Computed properties of MgYCo3Cu (R3m)

MgYCo3Cu was built from MgYCu4 (F-43m) by replacing 75% of the Cu by Co in an ordered pattern.

VASP relaxed the cell in r2SCAN, with PBE PAW potentials (Mg, Co, Cu, Y_sv), a 500 eV cutoff, Gaussian smearing of 0.1 eV. A copy was also relaxed with PBEsol (GPAW) and the machine-learned potential SevenNet-l3i5.

Computing times, on virtual CPUs of a shared Intel Xeon server
Method | k-points | One run
r2SCAN (VASP) | 9×9×9 | not given
PBEsol (GPAW) | 9×9×9 | 2.4 min on 8 CPUs
LAK (VASP) | 9×9×9 | not given
SevenNet-l3i5 | n/a | under 1 s on 1 CPU
PBEsol+DMFT (w2dynamics) | 10×10×10 | not given
One run is the wall time to compute the 6-atom cell from scratch, at fixed geometry with those k-points, plus any analysis of its bands, orbitals and charges, which differs between methods. DMFT's k-points and times are for primitive cells, which can have fewer atoms, and one run covers its bands and all the iterations of its loop.

r2SCAN tends to overstate a metal's moments. Bulk MgYCo3Cu was computed with parallel spins. At its relaxed geometry under PBEsol, one antiparallel start ends about 120 meV per magnetic atom higher, and no other order was tried. That test may not hold for r2SCAN, which finds much larger moments.

The crystal is trigonal (R3m). Its primitive cell in fractional coordinates:
a, b, c = 5.1, 4.886, 4.886 Å; α, β, γ = 60°, 61.38°, 61.38°
Mg 0.7281 0.7573 0.7573
Co 0.3803 0.874 0.3728
Co 0.3803 0.3728 0.874
Co 0.3803 0.3728 0.3728
Cu 0.8725 0.3758 0.3758
Y 0.0085 0.9972 0.9972

At 0 K, SevenNet-l3i5 finds no imaginary vibration in a supercell of 48 atoms. Its r2SCAN energy of mixing from MgYCu4 and MgYCo4 in the F-43m structure is −9 meV/atom.

Property | Method and value
Formation energy (eV/atom) | r2SCAN gives −0.144, PBEsol gives −0.151, SevenNet-l3i5 gives −0.167
Spin moment per atom (μB) | r2SCAN gives 0.60, PBEsol gives 0.52
Volume per atom (Å³) | r2SCAN gives 14.64, PBEsol gives 14.04, SevenNet-l3i5 gives 14.59
Bulk modulus (GPa) | SevenNet-l3i5 gives 110

It has no band gap in r2SCAN, and the states at the Fermi level are mainly Co d. r2SCAN-L in the program VASP has no result, as it failed a test of convergence. Dynamical mean-field theory (PBEsol+DMFT in w2dynamics; U = 7.3 eV and J = 0.88 eV on Co d) describes the paramagnet at 600 K. Such results depend on U and J. The paramagnet is a metal whose quasiparticles are damped, so its mass enhancement is rough. It has a mass enhancement of 2.5 and unscreened d moments of up to 0.7 μB.